Relaxed structures: K2HgSnSe4

In K2HgSnSe4, one Hg atom in 4 was replaced by In, Au or Bi. All runs used one cell of 32 atoms, in which the atoms and the lattice relaxed.

K2HgSnSe4 (I-42m), relaxed in r2SCAN+D3(BJ):
{"group": "I-42m", "cell": {"a": 8.01, "c": 6.995}, "sites": [["Hg", "2a", 0, 0, 0], ["K", "4c", 0, 0.5, 0], ["Se", "8i", 0.174, 0.174, 0.2687], ["Sn", "2b", 0, 0, 0.5]]}

K2HgSnSe4 (I-42m), relaxed in LC-ωPBE:
{"group": "I-42m", "cell": {"a": 8.08, "c": 6.95}, "sites": [["Hg", "2a", 0, 0, 0], ["K", "4c", 0, 0.5, 0], ["Se", "8i", 0.1679, 0.1679, 0.2681], ["Sn", "2b", 0, 0, 0.5]]}

In substituting for Hg in K2HgSnSe4 (I-42m), 1 in 4, relaxed in r2SCAN:
{"group": "I-4m2", "cell": {"a": 11.475, "c": 14.104}, "sites": [["Hg", "2b", 0, 0, 0.5], ["Hg", "2c", 0, 0.5, 0.25], ["Hg", "2d", 0, 0.5, 0.75], ["In", "2a", 0, 0, 0], ["K", "8g", 0.2438, 0.2438, 0.5], ["K", "8h", 0.2477, 0.2523, 0.25], ["Se", "8i", 0, 0.1716, 0.8767], ["Se", "8i", 0, 0.1738, 0.367], ["Se", "8i", 0, 0.3264, 0.1109], ["Se", "8i", 0, 0.3272, 0.6166], ["Sn", "4e", 0, 0, 0.2498], ["Sn", "4f", 0, 0.5, 0.5018]]}

In substituting for Hg in K2HgSnSe4 (I-42m), 1 in 4, relaxed in PBEsol:
{"group": "I-4m2", "cell": {"a": 11.3, "c": 13.928}, "sites": [["Hg", "2b", 0, 0, 0.5], ["Hg", "2c", 0, 0.5, 0.25], ["Hg", "2d", 0, 0.5, 0.75], ["In", "2a", 0, 0, 0], ["K", "8g", 0.2442, 0.2442, 0.5], ["K", "8h", 0.248, 0.252, 0.25], ["Se", "8i", 0, 0.1756, 0.8773], ["Se", "8i", 0, 0.1773, 0.3687], ["Se", "8i", 0, 0.3234, 0.1124], ["Se", "8i", 0, 0.324, 0.6177], ["Sn", "4e", 0, 0, 0.2501], ["Sn", "4f", 0, 0.5, 0.5017]]}

In substituting for Hg in K2HgSnSe4 (I-42m), 1 in 4, relaxed in r2SCAN+D3(BJ):
{"group": "I-4m2", "cell": {"a": 11.318, "c": 13.995}, "sites": [["Hg", "2b", 0, 0, 0.5], ["Hg", "2c", 0, 0.5, 0.25], ["Hg", "2d", 0, 0.5, 0.75], ["In", "2a", 0, 0, 0], ["K", "8g", 0.2442, 0.2442, 0.5], ["K", "8h", 0.248, 0.252, 0.25], ["Se", "8i", 0, 0.174, 0.8764], ["Se", "8i", 0, 0.1764, 0.3675], ["Se", "8i", 0, 0.3238, 0.1111], ["Se", "8i", 0, 0.3247, 0.6169], ["Sn", "4e", 0, 0, 0.2502], ["Sn", "4f", 0, 0.5, 0.5017]]}

In substituting for Hg in K2HgSnSe4 (I-42m), 1 in 4, relaxed in HSE06:
{"group": "I-4m2", "cell": {"a": 11.573, "c": 14.121}, "sites": [["Hg", "2b", 0, 0, 0.5], ["Hg", "2c", 0, 0.5, 0.25], ["Hg", "2d", 0, 0.5, 0.75], ["In", "2a", 0, 0, 0], ["K", "8g", 0.2437, 0.2437, 0.5], ["K", "8h", 0.2468, 0.2532, 0.25], ["Se", "8i", 0, 0.1691, 0.8766], ["Se", "8i", 0, 0.1709, 0.3668], ["Se", "8i", 0, 0.3291, 0.1111], ["Se", "8i", 0, 0.33, 0.6167], ["Sn", "4e", 0, 0, 0.2493], ["Sn", "4f", 0, 0.5, 0.5017]]}

Au substituting for Hg in K2HgSnSe4 (I-42m), 1 in 4, spin-polarized, relaxed in r2SCAN:
{"group": "I-4m2", "cell": {"a": 11.447, "c": 14.138}, "sites": [["Au", "2a", 0, 0, 0], ["Hg", "2b", 0, 0, 0.5], ["Hg", "2c", 0, 0.5, 0.25], ["Hg", "2d", 0, 0.5, 0.75], ["K", "8g", 0.2467, 0.2467, 0], ["K", "8h", 0.2498, 0.2502, 0.25], ["Se", "8i", 0, 0.1653, 0.8683], ["Se", "8i", 0, 0.1726, 0.3666], ["Se", "8i", 0, 0.3283, 0.1156], ["Se", "8i", 0, 0.3285, 0.6155], ["Sn", "4e", 0, 0, 0.2524], ["Sn", "4f", 0, 0.5, 0.0005]]}

Au substituting for Hg in K2HgSnSe4 (I-42m), 1 in 4, spin-polarized, relaxed in PBEsol:
{"group": "I-4m2", "cell": {"a": 11.274, "c": 13.964}, "sites": [["Au", "2a", 0, 0, 0], ["Hg", "2b", 0, 0, 0.5], ["Hg", "2c", 0, 0.5, 0.25], ["Hg", "2d", 0, 0.5, 0.75], ["K", "8g", 0.2471, 0.2471, 0], ["K", "8h", 0.25, 0.25, 0.75], ["Se", "8i", 0, 0.1677, 0.8699], ["Se", "8i", 0, 0.1762, 0.3682], ["Se", "8i", 0, 0.3248, 0.117], ["Se", "8i", 0, 0.3253, 0.6168], ["Sn", "4e", 0, 0, 0.2529], ["Sn", "4f", 0, 0.5, 0.0007]]}

Au substituting for Hg in K2HgSnSe4 (I-42m), 1 in 4, spin-polarized, relaxed in r2SCAN+D3(BJ):
{"group": "I-4m2", "cell": {"a": 11.291, "c": 14.02}, "sites": [["Au", "2a", 0, 0, 0], ["Hg", "2b", 0, 0, 0.5], ["Hg", "2c", 0, 0.5, 0.25], ["Hg", "2d", 0, 0.5, 0.75], ["K", "8g", 0.2472, 0.2472, 0], ["K", "8h", 0.25, 0.25, 0.25], ["Se", "8i", 0, 0.1682, 0.8684], ["Se", "8i", 0, 0.1753, 0.3668], ["Se", "8i", 0, 0.3256, 0.1159], ["Se", "8i", 0, 0.3259, 0.6158], ["Sn", "4e", 0, 0, 0.2523], ["Sn", "4f", 0, 0.5, 0.0006]]}

Au substituting for Hg in K2HgSnSe4 (I-42m), 1 in 4, spin-polarized, relaxed in HSE06:
{"group": "I-4m2", "cell": {"a": 11.547, "c": 14.161}, "sites": [["Au", "2a", 0, 0, 0], ["Hg", "2b", 0, 0, 0.5], ["Hg", "2c", 0, 0.5, 0.25], ["Hg", "2d", 0, 0.5, 0.75], ["K", "8g", 0.246, 0.246, 0], ["K", "8h", 0.2494, 0.2506, 0.25], ["Se", "8i", 0, 0.1628, 0.8678], ["Se", "8i", 0, 0.17, 0.3668], ["Se", "8i", 0, 0.3311, 0.1157], ["Se", "8i", 0, 0.3312, 0.6156], ["Sn", "4e", 0, 0, 0.2528], ["Sn", "4f", 0, 0.5, 0.0004]]}

Au substituting for Hg in K2HgSnSe4 (I-42m), 1 in 4, spin-polarized, relaxed in LC-ωPBE:
{"group": "I-4m2", "cell": {"a": 11.381, "c": 13.948}, "sites": [["Au", "2a", 0, 0, 0], ["Hg", "2b", 0, 0, 0.5], ["Hg", "2c", 0, 0.5, 0.25], ["Hg", "2d", 0, 0.5, 0.75], ["K", "8g", 0.2465, 0.2465, 0], ["K", "8h", 0.2491, 0.2509, 0.25], ["Se", "8i", 0, 0.1631, 0.8671], ["Se", "8i", 0, 0.1693, 0.3674], ["Se", "8i", 0, 0.3318, 0.1161], ["Se", "8i", 0, 0.332, 0.6162], ["Sn", "4e", 0, 0, 0.253], ["Sn", "4f", 0, 0.5, 0.0003]]}

Bi substituting for Hg in K2HgSnSe4 (I-42m), 1 in 4, relaxed in r2SCAN:
{"group": "I-4m2", "cell": {"a": 11.422, "c": 14.413}, "sites": [["Bi", "2a", 0, 0, 0], ["Hg", "2b", 0, 0, 0.5], ["Hg", "2c", 0, 0.5, 0.25], ["Hg", "2d", 0, 0.5, 0.75], ["K", "8g", 0.2424, 0.2424, 0.5], ["K", "8h", 0.2422, 0.2578, 0.25], ["Se", "8i", 0, 0.1735, 0.3689], ["Se", "8i", 0, 0.1748, 0.8556], ["Se", "8i", 0, 0.3201, 0.1015], ["Se", "8i", 0, 0.328, 0.6181], ["Sn", "4e", 0, 0, 0.2574], ["Sn", "4f", 0, 0.5, 0.5038]]}

Bi substituting for Hg in K2HgSnSe4 (I-42m), 1 in 4, relaxed in PBEsol:
{"group": "I-4m2", "cell": {"a": 11.27, "c": 14.127}, "sites": [["Bi", "2a", 0, 0, 0], ["Hg", "2b", 0, 0, 0.5], ["Hg", "2c", 0, 0.5, 0.25], ["Hg", "2d", 0, 0.5, 0.75], ["K", "8g", 0.2439, 0.2439, 0.5], ["K", "8h", 0.2449, 0.2551, 0.25], ["Se", "8i", 0, 0.1778, 0.3707], ["Se", "8i", 0, 0.1814, 0.8597], ["Se", "8i", 0, 0.3212, 0.1098], ["Se", "8i", 0, 0.3248, 0.6184], ["Sn", "4e", 0, 0, 0.2563], ["Sn", "4f", 0, 0.5, 0.5024]]}

Bi substituting for Hg in K2HgSnSe4 (I-42m), 1 in 4, relaxed in r2SCAN+D3(BJ):
{"group": "I-4m2", "cell": {"a": 11.262, "c": 14.29}, "sites": [["Bi", "2a", 0, 0, 0], ["Hg", "2b", 0, 0, 0.5], ["Hg", "2c", 0, 0.5, 0.25], ["Hg", "2d", 0, 0.5, 0.75], ["K", "8g", 0.2435, 0.2435, 0.5], ["K", "8h", 0.2428, 0.2572, 0.25], ["Se", "8i", 0, 0.1763, 0.3692], ["Se", "8i", 0, 0.1777, 0.8556], ["Se", "8i", 0, 0.3176, 0.1032], ["Se", "8i", 0, 0.3258, 0.6179], ["Sn", "4e", 0, 0, 0.2575], ["Sn", "4f", 0, 0.5, 0.5029]]}

Bi substituting for Hg in K2HgSnSe4 (I-42m), 1 in 4, relaxed in HSE06:
{"group": "I-4m2", "cell": {"a": 11.512, "c": 14.422}, "sites": [["Bi", "2a", 0, 0, 0], ["Hg", "2b", 0, 0, 0.5], ["Hg", "2c", 0, 0.5, 0.25], ["Hg", "2d", 0, 0.5, 0.75], ["K", "8g", 0.2424, 0.2424, 0.5], ["K", "8h", 0.2425, 0.2575, 0.25], ["Se", "8i", 0, 0.1709, 0.369], ["Se", "8i", 0, 0.172, 0.8545], ["Se", "8i", 0, 0.3231, 0.1021], ["Se", "8i", 0, 0.3304, 0.6183], ["Sn", "4e", 0, 0, 0.2577], ["Sn", "4f", 0, 0.5, 0.504]]}
